Relaxed structures: HfZr2S6

One point defect at a time was put into HfZr2S6: Zr-on-Hf antisite; O interstitial. The perfect cell has 36 atoms. Its lattice was held, and the atoms relaxed.

A neutral Zr-on-Hf antisite in HfZr2S6 (P-3m1), 36-atom cell, relaxed in r2SCAN+D3(BJ) (VASP):
{"group": "P-3m1", "cell": {"a": 7.306, "c": 17.548}, "sites": [["Hf", "3e", 0, 0.5, 0], ["S", "2d", "1/3", "2/3", 0.081], ["S", "2d", "1/3", "2/3", 0.4159], ["S", "2d", "1/3", "2/3", 0.7492], ["S", "6i", 0.1667, 0.3333, 0.5841], ["S", "6i", 0.1667, 0.3333, 0.2507], ["S", "6i", 0.1683, 0.3366, 0.9187], ["Zr", "1a", 0, 0, 0], ["Zr", "2c", 0, 0, 0.3333], ["Zr", "6i", 0, 0.5, 0.3333]]}

A neutral Zr-on-Hf antisite in HfZr2S6 (P-3m1), 36-atom cell, relaxed in rev-vdW-DF2 (VASP):
{"group": "P-3m1", "cell": {"a": 7.281, "c": 17.449}, "sites": [["Hf", "3e", 0, 0.5, 0], ["S", "2d", "1/3", "2/3", 0.0827], ["S", "2d", "1/3", "2/3", 0.4174], ["S", "2d", "1/3", "2/3", 0.7507], ["S", "6i", 0.1667, 0.3333, 0.5826], ["S", "6i", 0.1667, 0.3334, 0.2493], ["S", "6i", 0.168, 0.3361, 0.917], ["Zr", "1a", 0, 0, 0], ["Zr", "2c", 0, 0, 0.3333], ["Zr", "6i", 0, 0.5, 0.3333]]}

A neutral O interstitial in HfZr2S6 (P-3m1), 36-atom cell, relaxed in r2SCAN+D3(BJ) (VASP):
37
Lattice="6.327 3.6529 0 -6.327 3.6529 0 0 0 17.5477" pbc="T T T"
Hf 0.062 3.756 0.141
Hf 0.062 7.217 0.141
O 1.344 5.486 0.558
S -2.22 3.562 1.316
S 4.107 3.758 1.316
S 1.105 1.833 1.451
S 0.402 5.486 2.045
S -1.024 1.833 4.4
S -4.188 3.659 4.407
S 2.139 3.66 4.407
S -1.031 5.486 4.373
Zr -3.132 1.833 5.85
Zr 3.177 1.833 5.852
Zr -6.293 3.669 5.855
Zr 0.034 3.651 5.855
S 1.087 1.833 7.3
S -2.074 3.669 7.291
S 4.253 3.65 7.291
S 1.077 5.486 7.293
S -1.018 1.833 10.22
S -4.176 3.659 10.222
S 2.151 3.661 10.222
S -1.017 5.486 10.221
Zr -3.125 1.833 11.679
Zr -6.287 3.66 11.673
Zr 0.04 3.66 11.673
Zr -3.125 5.486 11.678
S 1.093 1.833 13.109
S -2.067 3.66 13.122
S 4.26 3.66 13.122
S 1.092 5.486 13.117
S 2.09 3.597 16.031
S -4.237 3.723 16.031
S -0.831 1.833 16.127
S -1.008 5.486 16.165
Hf -2.993 1.833 17.217
Hf 3.155 1.833 17.46

A neutral O interstitial in HfZr2S6 (P-3m1), 36-atom cell, relaxed in rev-vdW-DF2 (VASP):
37
Lattice="6.3052 3.6403 0 -6.3052 3.6403 0 0 0 17.4489" pbc="T T T"
Hf 0.065 3.745 0.146
Hf 0.065 7.19 0.146
O 1.344 5.467 0.551
S -2.216 3.546 1.338
S 4.089 3.748 1.338
S 1.103 1.827 1.474
S 0.382 5.467 2.082
S -1.028 5.467 4.318
S -1.021 1.827 4.351
S -4.177 3.645 4.356
S 2.128 3.65 4.356
Zr -3.124 1.827 5.814
Zr 3.16 1.827 5.818
Zr 0.033 3.637 5.826
Zr -6.272 3.658 5.826
S 1.085 1.827 7.286
S 4.237 3.635 7.274
S -2.068 3.66 7.274
S 1.072 5.467 7.28
S -1.014 1.827 10.135
S -4.161 3.646 10.138
S 2.144 3.648 10.138
S -1.013 5.467 10.136
Zr -3.113 1.827 11.613
Zr -6.265 3.648 11.607
Zr 0.04 3.647 11.607
Zr -3.113 5.467 11.612
S 1.09 1.827 13.059
S -2.06 3.647 13.074
S 4.245 3.648 13.074
S 1.088 5.467 13.068
S 2.082 3.582 15.909
S -4.223 3.713 15.909
S -0.812 1.827 16.004
S -1.004 5.467 16.041
Hf -2.974 1.827 17.11
Hf 3.15 1.827 17.36
